Mg2Cd3Se2Te3 (Imm2)

The starting structure is that of CdTe (F-43m), with 2/5 of the Te replaced by Se and 2/5 of the Cd replaced by Mg in one ordered arrangement.

How was it computed?
Structure relaxed by HSE06 in our DFT code. Relaxed separately: r2SCAN (our DFT code) and the machine-learned potential PET-MAD-S 1.6+D3(BJ).

Computing times, on virtual CPUs of a shared AMD EPYC server
Method | k-points | One run
HSE06 (our DFT code) | 5×5×5 | 61 s on 8 CPUs
HSE06 (VASP) | 4×4×4 | not given
r2SCAN (our DFT code) | 5×5×5 | 2.2 min on 1 CPU
r2SCAN+rVV10 (our DFT code) | 5×5×5 | 65 s on 1 CPU
mBEEF (VASP) | 5×5×5 | not given
PET-MAD-S 1.6+D3(BJ) | n/a | under 1 s on 1 CPU
One run is the wall time to compute the 10-atom cell from scratch, at fixed geometry with those k-points, plus any analysis of its bands, orbitals and charges, which differs between methods. Semilocal runs correct the energies, forces and stresses of HSE06 (VASP) for a coarse k-mesh, and a single run's time leaves them out.

Spin-orbit coupling is left out of the properties listed below, though the crystal holds Te.

Where are the atoms?
data_Mg2Cd3Se2Te3
_symmetry_space_group_name_H-M 'Imm2'
_symmetry_Int_Tables_number 44
_cell_length_a 4.497
_cell_length_b 4.501
_cell_length_c 31.563
_cell_angle_alpha 90
_cell_angle_beta 90
_cell_angle_gamma 90
loop_
_atom_site_label
_atom_site_fract_x
_atom_site_fract_y
_atom_site_fract_z
Mg1 0 0 0.6017
Mg2 0 0 0.2056
Se1 0.5 0 0.2481
Se2 0.5 0 0.4491
Cd1 0 0 0.9959
Cd2 0 0 0.7951
Cd3 0 0 0.4025
Te1 0 0.5 0.1536
Te2 0 0.5 0.3487
Te3 0.5 0 0.0497

What is known of its stability?
At 0 K, PBEsol in our DFT code finds no imaginary vibration at the zone centre.

What does the calculation predict?
Band gap (eV): HSE06 gives 1.89, r2SCAN gives 1.55
Formation energy (eV/atom): HSE06 gives −0.849, r2SCAN gives −0.848, PET-MAD-S 1.6+D3(BJ) gives −0.840
Volume per atom (Å³): HSE06 gives 31.94, r2SCAN gives 31.87, PET-MAD-S 1.6+D3(BJ) gives 31.28
Bulk modulus (GPa): PET-MAD-S 1.6+D3(BJ) gives 42

In HSE06 the gap is direct; the valence edge is mainly Te p; the conduction edge is mainly Cd s and Te s. Local-orbital LDA in the program SIESTA disagrees on the band gap, giving 0.94 eV. PBEsol in our DFT code disagrees on the band gap, giving 1.02 eV.